Trigonal TaMo4CN4 from first principles

The starting structure is that of MoN (P-6m2), with 1/5 of the N replaced by C and 1/5 of the Mo replaced by Ta in one ordered arrangement.

Method
r2SCAN: meta-GGA DFT (our DFT code), gave the structure
PBEsol: plane-wave DFT (our DFT code), relaxed for itself

Computing times, on virtual CPUs of a shared AMD EPYC server
Method | k-points | One run
r2SCAN (our DFT code) | 12×12×2 | 48 s on 1 CPU
PBEsol (our DFT code) | 12×12×2 | 22 s on 1 CPU
rSCAN (VASP) | 12×12×2 | not given
mBEEF (VASP) | 12×12×2 | not given
HSE06 (our DFT code) | 11×11×2 | 52 s on 4 CPUs
One run is the wall time to compute the 10-atom cell from scratch, at fixed geometry with those k-points, plus any analysis of its bands, orbitals and charges, which differs between methods.

The formation energy's elemental references include diamond-cubic C. The resistivity is only the part that phonons cause in a perfect, ordered crystal, by the Boltzmann equation with harmonic phonons and no thermal expansion. In tests, half of 74 compounds measured 1.1 to 2 times r2SCAN's value, or 1.2 to 2.1 times PBEsol's, in part from their defects. A quarter measured more, carbides often several times as much, and a few about a third less than was computed. Spin-orbit coupling is left out, and can matter with Ta: in tests with Ta, W, Re, Ir and Pt, leaving it out put the resistivity 4 to 36% low. The mean over directions is the inverse of the mean conductivity, and is near a polycrystal's value.

Structure
data_TaMo4CN4
_symmetry_space_group_name_H-M 'P3m1'
_symmetry_Int_Tables_number 156
_cell_length_a 2.893
_cell_length_b 2.893
_cell_length_c 14.168
_cell_angle_alpha 90
_cell_angle_beta 90
_cell_angle_gamma 120
loop_
_atom_site_label
_atom_site_fract_x
_atom_site_fract_y
_atom_site_fract_z
C1 0 0 0.6995
N1 0 0 0.1009
N2 0 0 0.3004
N3 0 0 0.5007
N4 0 0 0.8989
Mo1 0.3333 0.6667 0.202
Mo2 0.3333 0.6667 0.4001
Mo3 0.3333 0.6667 0.6
Mo4 0.3333 0.6667 0.7975
Ta1 0.3333 0.6667 0.0001

Properties
Method | Formation energy (eV/atom) | Volume per atom (Å³) | Resistivity from phonons at 300 K (mean over directions), in μΩ cm | Bulk modulus (GPa)
r2SCAN | −0.577 | 10.27 | 38.2 | n/a
PBEsol | −0.635 | 10.09 | 30.0 | 374

It has no band gap in r2SCAN, and the states at the Fermi level are mainly Mo d. It has none in HSE06 either.

Stability
At 0 K, r2SCAN finds no imaginary vibration in a supercell of 500 atoms, though the machine-learned potential SevenNet-0 finds it unstable, with imaginary vibration in a supercell of 40 atoms (down to 61i cm⁻¹).